Computed properties of BiNbSe2Te2 (P-6m2)

The starting structure is that of MoTe2 (P6_3/mmc), with Mo replaced by equal parts of Bi and Nb and half of the Te replaced by Se in one ordered arrangement.

Structure relaxed by PBE+D3(BJ) in the program VASP.

Computing times, on virtual CPUs of a shared server
Method | k-points | One run
PBE+D3(BJ) (VASP) | 12×12×3 | 2.1 min on 2 CPUs
LAK (VASP) | 12×12×3 | 17 min on 2 CPUs
One run is the wall time to compute the 6-atom cell from scratch, at fixed geometry with those k-points, plus any analysis of its bands, orbitals and charges, which differs between methods.

A machine-learned potential finds that this structure, once disturbed, distorts and gains at least 78 meV per atom. The density of states is a broadened average over interpolated bands, and can be 20% or more from the value at the Fermi level itself.

Formation energy (eV/atom): PBE+D3(BJ) gives −0.347
Volume per atom (Å³): PBE+D3(BJ) gives 25.03
Density of states at E_F (states/eV per atom): PBE+D3(BJ) gives 0.68

It has no band gap in PBE+D3(BJ), and the states at the Fermi level are mainly Nb d and Te p.

{"space_group": "P-6m2 (No. 187)", "abc_angstrom": [3.511, 3.511, 14.066], "angles": [90, 90, 120], "sites": [["Se", "2g", 0, 0, 0.1171], ["Nb", "1e", 0.6667, 0.3333, 0], ["Te", "2i", 0.6667, 0.3333, 0.3261], ["Bi", "1b", 0, 0, 0.5]]}